Relaxed structures: TaNbN2

A uniaxial stress strained TaNbN2 along [0001]. Positive strain is tensile. The atoms and the rest of the lattice relaxed, so that the only stress is the imposed one.

TaNbN2 (P-6), -1.5% uniaxial strain along [0001], relaxed in PBE (Quantum ESPRESSO):
{"group": "P-6", "cell": {"a": 5.251, "c": 5.75}, "sites": [["N", "6l", 0.0015, 0.3904, 0.2489], ["Nb", "1d", "1/3", "2/3", 0.5], ["Nb", "1e", "2/3", "1/3", 0], ["Nb", "1f", "2/3", "1/3", 0.5], ["Ta", "1c", "1/3", "2/3", 0], ["Ta", "2g", 0, 0, 0.2486]]}

TaNbN2 (P-6), -3% uniaxial strain along [0001], relaxed in PBE (Quantum ESPRESSO):
{"group": "P-6", "cell": {"a": 5.268, "c": 5.663}, "sites": [["N", "6l", 0.0015, 0.3898, 0.249], ["Nb", "1d", "1/3", "2/3", 0.5], ["Nb", "1e", "2/3", "1/3", 0], ["Nb", "1f", "2/3", "1/3", 0.5], ["Ta", "1c", "1/3", "2/3", 0], ["Ta", "2g", 0, 0, 0.2488]]}

TaNbN2 (P-6), -4.5% uniaxial strain along [0001], relaxed in PBE (Quantum ESPRESSO):
{"group": "P-6", "cell": {"a": 5.285, "c": 5.575}, "sites": [["N", "6l", 0.0015, 0.3892, 0.2491], ["Nb", "1d", "1/3", "2/3", 0.5], ["Nb", "1e", "2/3", "1/3", 0], ["Nb", "1f", "2/3", "1/3", 0.5], ["Ta", "1c", "1/3", "2/3", 0], ["Ta", "2g", 0, 0, 0.249]]}

TaNbN2 (P-6), -4.5% uniaxial strain along [0001], other dimensions held, relaxed in PBE (Quantum ESPRESSO):
{"group": "P-6", "cell": {"a": 5.235, "c": 5.575}, "sites": [["N", "6l", 0.0013, 0.3903, 0.2492], ["Nb", "1d", "1/3", "2/3", 0.5], ["Nb", "1e", "2/3", "1/3", 0], ["Nb", "1f", "2/3", "1/3", 0.5], ["Ta", "1c", "1/3", "2/3", 0], ["Ta", "2g", 0, 0, 0.249]]}
